Relaxed structures: Na3SbO3

One point defect at a time was put into Na3SbO3: Na vacancy; Sb vacancy; Li interstitial. The perfect cell has 28 atoms. Its lattice was held, and the atoms relaxed.

Na3SbO3 (I-43m), relaxed in PBEsol (Quantum ESPRESSO):
{"group": "I-43m", "cell": {"a": 9.507}, "sites": [["Na", "24g", 0.1035, 0.3777, 0.6223], ["O", "24g", 0.1288, 0.1288, 0.6499], ["Sb", "8c", 0.1435, 0.1435, 0.8565]]}

A neutral Na vacancy in Na3SbO3 (I-43m), 28-atom cell, spin-polarized, relaxed in PBEsol (Quantum ESPRESSO):
27
Lattice="-4.7533 4.7533 4.7533 4.7533 -4.7533 4.7533 4.7533 4.7533 -4.7533" pbc="T T T"
Sb 3.337 5.924 -3.337
O 3.503 5.93 -1.38
O 1.211 3.28 -1.211
O 3.325 1.185 -1.129
Na 1.1 5.792 -1.1
Na 3.594 3.571 -0.962
O -1.15 3.074 1.15
O 3.378 -1.163 1.249
Na 3.785 1.18 1.154
Na 1.06 3.865 1.151
O 1.331 6.253 1.216
O 6.133 1.176 1.25
Sb 1.432 -1.321 1.396
O 3.504 3.59 1.375
O 1.236 -1.188 3.348
Sb 3.358 3.432 3.321
Sb -3.339 6.091 3.339
O 3.538 1.5 3.423
Na -0.978 3.586 3.498
O 1.405 3.565 3.517
Na 0.915 5.932 3.529
Na 3.602 -0.888 3.693
Na 1.224 1.179 3.838
Na 1.255 -1.167 5.731
Na -1.154 1.18 5.722
Na 0.962 3.571 5.913
O 1.129 1.185 6.182

A neutral Sb vacancy in Na3SbO3 (I-43m), 28-atom cell, spin-polarized, relaxed in PBEsol (Quantum ESPRESSO):
{"group": "R3m", "cell": {"a": 13.444, "c": 8.233}, "sites": [["Na", "9b", 0.0865, 0.1729, 0.4454], ["Na", "9b", 0.1688, 0.3377, 0.0967], ["Na", "18c", 0.0825, 0.4029, 0.4012], ["O", "9b", 0.1689, 0.0845, 0.5817], ["O", "9b", 0.1741, 0.3483, 0.6061], ["O", "18c", 0.0999, 0.4215, 0.8994], ["Sb", "9b", 0.1936, 0.0968, 0.098]]}

A neutral Li interstitial in Na3SbO3 (I-43m), 28-atom cell, spin-polarized, relaxed in PBEsol (Quantum ESPRESSO):
{"group": "I-4", "cell": {"a": 9.507, "c": 9.507}, "sites": [["Li", "2a", 0, 0, 0], ["Na", "8g", 0.1024, 0.1223, 0.6281], ["Na", "8g", 0.1162, 0.3777, 0.8635], ["Na", "8g", 0.1313, 0.8594, 0.8517], ["O", "8g", 0.1181, 0.8654, 0.107], ["O", "8g", 0.1258, 0.3711, 0.5978], ["O", "8g", 0.136, 0.1531, 0.3855], ["Sb", "8g", 0.1385, 0.6534, 0.1091]]}
